Relaxed structures: YCrPt6

One point defect at a time was put into YCrPt6: Pt vacancy (next to 8 Pt and 4 Y); Y-on-Pt antisite (next to 8 Pt and 4 Y); Pt vacancy (next to 4 Cr and 8 Pt). The perfect cell has 32 atoms. Its lattice was held, and the atoms relaxed.

YCrPt6 (P4/mmm), spin-polarized, relaxed in r2SCAN:
{"group": "P4/mmm", "cell": {"a": 3.995, "c": 8.045}, "sites": [["Cr", "1b", 0, 0, 0.5], ["Pt", "1c", 0.5, 0.5, 0], ["Pt", "1d", 0.5, 0.5, 0.5], ["Pt", "4i", 0, 0.5, 0.2647], ["Y", "1a", 0, 0, 0]]}

A neutral Pt vacancy (next to 8 Pt and 4 Y) in YCrPt6 (P4/mmm), 32-atom cell, spin-polarized, relaxed in r2SCAN:
{"group": "I4/mmm", "cell": {"a": 7.991, "c": 16.089}, "sites": [["Cr", "8f", 0.25, 0.25, 0.25], ["Pt", "2b", 0, 0, 0.5], ["Pt", "4c", 0, 0.5, 0], ["Pt", "4d", 0, 0.5, 0.25], ["Pt", "4e", 0, 0, 0.2533], ["Pt", "16n", 0, 0.2477, 0.1351], ["Pt", "16n", 0, 0.2525, 0.3705], ["Y", "8h", 0.2395, 0.2395, 0]]}

A neutral Pt vacancy (next to 8 Pt and 4 Y) in YCrPt6 (P4/mmm), 32-atom cell, spin-polarized, relaxed in PBEsol:
{"group": "I4/mmm", "cell": {"a": 7.926, "c": 15.916}, "sites": [["Cr", "8f", 0.25, 0.25, 0.25], ["Pt", "2a", 0, 0, 0], ["Pt", "4c", 0, 0.5, 0], ["Pt", "4d", 0, 0.5, 0.25], ["Pt", "4e", 0, 0, 0.2468], ["Pt", "16n", 0, 0.248, 0.3637], ["Pt", "16n", 0, 0.2514, 0.1302], ["Y", "8h", 0.2387, 0.2387, 0.5]]}

A neutral Y-on-Pt antisite (next to 8 Pt and 4 Y) in YCrPt6 (P4/mmm), 32-atom cell, spin-polarized, relaxed in r2SCAN:
{"group": "I4/mmm", "cell": {"a": 7.991, "c": 16.089}, "sites": [["Cr", "8f", 0.25, 0.25, 0.25], ["Pt", "2b", 0, 0, 0.5], ["Pt", "4c", 0, 0.5, 0], ["Pt", "4d", 0, 0.5, 0.25], ["Pt", "4e", 0, 0, 0.2469], ["Pt", "16n", 0, 0.2509, 0.3659], ["Pt", "16n", 0, 0.2529, 0.1294], ["Y", "2a", 0, 0, 0], ["Y", "8h", 0.2366, 0.2366, 0.5]]}

A neutral Y-on-Pt antisite (next to 8 Pt and 4 Y) in YCrPt6 (P4/mmm), 32-atom cell, spin-polarized, relaxed in PBEsol:
{"group": "I4/mmm", "cell": {"a": 7.926, "c": 15.916}, "sites": [["Cr", "8f", 0.25, 0.25, 0.25], ["Pt", "2a", 0, 0, 0], ["Pt", "4c", 0, 0.5, 0], ["Pt", "4d", 0, 0.5, 0.25], ["Pt", "4e", 0, 0, 0.2526], ["Pt", "16n", 0, 0.2501, 0.1346], ["Pt", "16n", 0, 0.2526, 0.369], ["Y", "2b", 0, 0, 0.5], ["Y", "8h", 0.2378, 0.2378, 0]]}

A neutral Pt vacancy (next to 4 Cr and 8 Pt) in YCrPt6 (P4/mmm), 32-atom cell, spin-polarized, relaxed in r2SCAN:
{"group": "I4/mmm", "cell": {"a": 7.991, "c": 16.089}, "sites": [["Cr", "8h", 0.2472, 0.2472, 0.5], ["Pt", "2a", 0, 0, 0], ["Pt", "4c", 0, 0.5, 0], ["Pt", "4d", 0, 0.5, 0.25], ["Pt", "4e", 0, 0, 0.2518], ["Pt", "16n", 0, 0.2434, 0.386], ["Pt", "16n", 0, 0.2504, 0.1174], ["Y", "8f", 0.25, 0.25, 0.25]]}

A neutral Pt vacancy (next to 4 Cr and 8 Pt) in YCrPt6 (P4/mmm), 32-atom cell, spin-polarized, relaxed in PBEsol:
{"group": "I4/mmm", "cell": {"a": 7.926, "c": 15.916}, "sites": [["Cr", "8h", 0.2487, 0.2487, 0.5], ["Pt", "2a", 0, 0, 0], ["Pt", "4c", 0, 0.5, 0], ["Pt", "4d", 0, 0.5, 0.25], ["Pt", "4e", 0, 0, 0.2528], ["Pt", "16n", 0, 0.2434, 0.3884], ["Pt", "16n", 0, 0.251, 0.1171], ["Y", "8f", 0.25, 0.25, 0.25]]}
